Trigonal NbMoN from first principles

This crystal was modelled from NbVN (P31m; itself made from Nb2N by substitution) by replacing V by Mo.

Structure relaxed by r2SCAN in our DFT code. Relaxed separately: PBEsol (our DFT code).

Computing times, on virtual CPUs of a shared AMD EPYC server
Method | k-points | One run
r2SCAN (our DFT code) | 7×7×6 | 50 s on 1 CPU
PBEsol (our DFT code) | 7×7×6 | 29 s on 1 CPU
r2SCAN+rVV10 (VASP) | 7×7×6 | not given
TM (VASP) | 7×7×6 | not given
HSE06 (our DFT code) | 7×7×6 | 1.7 min on 4 CPUs
One run is the wall time to compute the 9-atom cell from scratch, at fixed geometry with those k-points, plus any analysis of its bands, orbitals and charges, which differs between methods.

The resistivity is only the part that phonons cause in a perfect, ordered crystal, by the Boltzmann equation with harmonic phonons and no thermal expansion. In tests, half of 74 compounds measured 1.1 to 2 times r2SCAN's value, or 1.2 to 2.1 times PBEsol's, in part from their defects. A quarter measured more, carbides often several times as much, and a few about a third less than was computed. With a mean free path under about 3 nm a real metal's resistivity begins to saturate. That is left out, and may be why PBEsol puts titanium's and vanadium's about 25% high. Vanadium's is 60% high in r2SCAN, which makes its coupling too strong. The mean over directions is the inverse of the mean conductivity, and is near a polycrystal's value.

Formation energy (eV/atom): r2SCAN gives −0.685, PBEsol gives −0.743
Volume per atom (Å³): r2SCAN gives 12.84, PBEsol gives 12.59
Resistivity from phonons at 300 K (mean over directions), in μΩ cm: r2SCAN gives 72.1, PBEsol gives 64.1
Bulk modulus (GPa): PBEsol gives 294

It has no band gap in r2SCAN, and the states at the Fermi level are mainly Nb d and Mo d. It has none in HSE06 either.

At 0 K, r2SCAN finds no imaginary vibration in a supercell of 108 atoms.

data_NbMoN
_symmetry_space_group_name_H-M 'P31m'
_symmetry_Int_Tables_number 157
_cell_length_a 5.204
_cell_length_b 5.204
_cell_length_c 4.928
_cell_angle_alpha 90
_cell_angle_beta 90
_cell_angle_gamma 120
loop_
_atom_site_label
_atom_site_fract_x
_atom_site_fract_y
_atom_site_fract_z
N1 0.3333 0.6667 0.4874
N2 0 0 0.012
Mo1 0 0.6814 0.2547
Nb1 0 0.3287 0.7497